Relaxed structures: K5HBr4

Films of K5HBr4 were cut with (001), (100) or (110) faces. Each has the bulk's composition, and bare surfaces. Indices refer to the conventional cell of the ordered crystal (I4/mmm). On the cubic axes of the simpler crystal in which H and Br aren't told apart, (001) is of the type {100}, (100) is of the type {110} and (110) is of the type {100}. The in-plane lattice was held at the bulk's, and all atoms relaxed.

K5HBr4 (I4/mmm), relaxed in PBEsol (VASP):
{"group": "I4/mmm", "cell": {"a": 4.579, "c": 31.962}, "sites": [["Br", "4e", 0, 0, 0.0981], ["Br", "4e", 0, 0, 0.3027], ["H", "2b", 0, 0, 0.5], ["K", "2a", 0, 0, 0], ["K", "4e", 0, 0, 0.1998], ["K", "4e", 0, 0, 0.4077]]}

The (001) surface of K5HBr4 (I4/mmm), 16.0 Å film, relaxed in r2SCAN (VASP):
10
Lattice="4.6167 0 0 0 4.6167 0 0 0 25.7727" pbc="T T F"
Br 0 0 6.498
K 2.308 2.308 6.473
Br 2.308 2.308 9.718
K 0 0 9.878
H 0 0 12.886
K 2.308 2.308 12.886
K 0 0 15.895
Br 2.308 2.308 16.055
Br 0 0 19.274
K 2.308 2.308 19.299

The (001) surface of K5HBr4 (I4/mmm), 16.0 Å film, relaxed in PBEsol (VASP):
10
Lattice="4.5792 0 0 0 4.5792 0 0 0 25.7727" pbc="T T F"
K 2.29 2.29 6.536
Br 0 0 6.553
Br 2.29 2.29 9.75
K 0 0 9.914
H 0 0 12.886
K 2.29 2.29 12.886
K 0 0 15.859
Br 2.29 2.29 16.023
Br 0 0 19.22
K 2.29 2.29 19.237

The (100) surface of K5HBr4 (I4/mmm), 9.2 Å film, relaxed in r2SCAN (VASP):
40
Lattice="32.2391 0 0 0 4.6167 0 0 0 19.8692" pbc="T T F"
Br 12.844 2.308 6.195
Br 19.395 2.308 6.195
Br 6.21 2.308 6.516
K 9.554 2.308 6.467
K 22.685 2.308 6.467
Br 26.029 2.308 6.516
K 16.12 2.308 6.632
K 2.895 2.308 6.906
K 29.344 2.308 6.906
H 0 2.308 7.339
H 16.12 0 8.302
K 13.04 0 8.391
K 19.199 0 8.391
Br 9.69 0 8.678
Br 22.549 0 8.678
K 6.405 0 8.765
K 25.834 0 8.765
K 0 0 9.054
Br 3.168 0 9.087
Br 29.071 0 9.087
Br 12.951 2.308 10.783
K 16.12 2.308 10.815
Br 19.288 2.308 10.783
K 9.714 2.308 11.104
K 22.525 2.308 11.104
Br 6.43 2.308 11.191
Br 25.809 2.308 11.191
K 3.079 2.308 11.478
K 29.16 2.308 11.478
H 0 2.308 11.567
H 16.12 0 12.53
K 13.224 0 12.963
K 19.015 0 12.963
K 0 0 13.237
K 6.566 0 13.402
Br 9.909 0 13.353
Br 22.33 0 13.353
K 25.673 0 13.402
Br 3.275 0 13.674
Br 28.964 0 13.674

The (100) surface of K5HBr4 (I4/mmm), 9.2 Å film, relaxed in PBEsol (VASP):
40
Lattice="31.9623 0 0 0 4.5792 0 0 0 19.8692" pbc="T T F"
Br 12.733 2.29 6.211
Br 19.229 2.29 6.211
Br 6.155 2.29 6.541
K 9.475 2.29 6.511
K 22.487 2.29 6.511
Br 25.807 2.29 6.541
K 15.981 2.29 6.655
K 2.875 2.29 6.952
K 29.087 2.29 6.952
H 0 2.29 7.378
H 15.981 0 8.277
K 12.943 0 8.38
K 19.019 0 8.38
Br 9.613 0 8.689
Br 22.35 0 8.689
K 6.352 0 8.765
K 25.61 0 8.765
K 0 0 9.041
Br 3.139 0 9.104
Br 28.824 0 9.104
Br 12.843 2.29 10.766
K 15.981 2.29 10.828
Br 19.12 2.29 10.766
K 9.629 2.29 11.104
K 22.333 2.29 11.104
Br 6.368 2.29 11.18
Br 25.594 2.29 11.18
K 3.038 2.29 11.489
K 28.924 2.29 11.489
H 0 2.29 11.592
H 15.981 0 12.491
K 13.106 0 12.918
K 18.856 0 12.918
K 0 0 13.214
Br 9.826 0 13.328
Br 22.136 0 13.328
K 6.506 0 13.358
K 25.456 0 13.358
Br 3.248 0 13.658
Br 28.714 0 13.658

The (110) surface of K5HBr4 (I4/mmm), 13.0 Å film, relaxed in r2SCAN (VASP):
40
Lattice="6.529 0 0 -3.2645 16.1196 0 0 0 22.7145" pbc="T T F"
Br 3.264 3.123 6.424
Br 0 6.346 6.379
K 3.265 6.431 6.436
K 0 9.689 6.436
Br 3.264 9.773 6.379
Br 0 12.997 6.424
K 0 2.902 6.507
K 3.264 13.218 6.507
H 0 0 7.061
K 3.264 0 7.096
K 3.264 3.08 9.721
Br 0 3.195 9.744
K 0 6.447 9.68
Br 3.264 6.393 9.712
Br 0 9.727 9.712
K 3.264 9.673 9.68
Br 3.265 12.925 9.744
K 0 13.039 9.721
K 0 0 9.898
H 3.264 0 9.859
K 3.264 0 12.816
H 0 0 12.855
K 0 3.08 12.993
Br 3.264 3.195 12.971
Br 0 6.393 13.002
K 3.265 6.447 13.034
K 0 9.673 13.034
Br 3.264 9.727 13.002
Br 0 12.925 12.971
K 3.265 13.039 12.993
K 0 0 15.618
H 3.264 0 15.654
K 3.264 2.902 16.207
K 0 13.218 16.207
Br 0 3.123 16.291
Br 3.265 6.346 16.336
K 0 6.431 16.279
K 3.264 9.689 16.279
Br 0 9.773 16.336
Br 3.264 12.997 16.291

The (110) surface of K5HBr4 (I4/mmm), 13.0 Å film, relaxed in PBEsol (VASP):
40
Lattice="6.476 0 0 -3.238 15.9812 0 0 0 22.7145" pbc="T T F"
Br 0 6.288 6.42
Br 3.238 9.693 6.42
Br 3.238 3.089 6.456
K 3.238 6.376 6.484
K 0 9.605 6.484
Br 0 12.892 6.456
K 0 2.861 6.558
K 3.238 13.12 6.558
H 0 0 7.118
K 3.238 0 7.146
K 3.238 3.05 9.73
Br 3.238 6.335 9.728
K 0 6.391 9.692
Br 0 9.646 9.728
K 3.238 9.59 9.692
K 0 12.931 9.73
Br 0 3.165 9.762
Br 3.238 12.816 9.762
K 0 0 9.92
H 3.238 0 9.874
H 0 0 12.841
K 3.238 0 12.794
K 0 3.05 12.984
Br 3.238 3.165 12.952
Br 0 6.335 12.987
K 3.238 6.391 13.023
K 0 9.59 13.023
Br 3.238 9.646 12.987
Br 0 12.816 12.952
K 3.238 12.931 12.984
K 0 0 15.568
H 3.238 0 15.596
K 3.238 2.861 16.156
K 0 6.376 16.231
K 3.238 9.605 16.231
K 0 13.12 16.156
Br 0 3.089 16.259
Br 3.238 6.288 16.295
Br 0 9.693 16.295
Br 3.238 12.892 16.259
